Crystal record: ZnCd7Te8 (P3m1)

ZnCd7Te8 was modelled from CdSe (P63mc) by replacing Se by Te, then replacing 12.5% of the Cd by Zn in an ordered pattern.

We optimised the atoms and lattice with plane-wave PBEsol in our DFT code, keeping the symmetry. We then ran the hybrid PBE0@PBE (GPAW) on the result. For comparison we relaxed it with the machine-learned potential MACE-MPA-0.

Computing times, on virtual CPUs of a shared Intel Xeon (Granite Rapids) server
Method | k-points | One run
PBEsol (our DFT code) | 4×4×4 | 2.8 min on 2 CPUs
r2SCAN (our DFT code) | 4×4×4 | 91 s on 2 CPUs
PBE0@PBE (GPAW) | 2×2×2 | not given
MACE-MPA-0 | n/a | under 1 s on 1 CPU
One run is the wall time to compute the 16-atom cell from scratch, at fixed geometry with those k-points, plus any analysis of its bands, orbitals and charges, which differs between methods.

Spin-orbit coupling is left out of the properties listed below, though the crystal holds Te.

data_ZnCd7Te8
_symmetry_space_group_name_H-M 'P3m1'
_symmetry_Int_Tables_number 156
_cell_length_a 9.087
_cell_length_b 9.087
_cell_length_c 7.455
_cell_angle_alpha 90
_cell_angle_beta 90
_cell_angle_gamma 120
loop_
_atom_site_label
_atom_site_fract_x
_atom_site_fract_y
_atom_site_fract_z
Te1 0 0 0.8547
Te2 0.5012 0.0023 0.8768
Te3 0.3183 0.1591 0.3802
Te4 0.3333 0.6667 0.3746
Zn1 0 0 0.4994
Cd1 0.5009 0.0018 0.4999
Cd2 0.3275 0.1637 0.0029
Cd3 0.3333 0.6667 0.9984

Property | PBEsol | PBE0@PBE | MACE-MPA-0
Band gap (eV) | 0.72 | 2.26 | n/a
Formation energy (eV/atom) | −0.378 | n/a | −0.490
Volume per atom (Å³) | 33.32 | n/a | 35.87
Bulk modulus (GPa) | n/a | n/a | 35

In PBEsol the gap is direct in this ordered cell; the valence edge is mainly Te p; the conduction edge is mainly Cd s and Te s.

A sample of this composition has been made, with a cell that fits F-43m (Kosyak et al., 2016).

At 0 K, MACE-MPA-0 finds no imaginary vibration in a supercell of 32 atoms. Its PBEsol energy of mixing from CdTe and ZnTe in the P63mc structure is +4 meV/atom.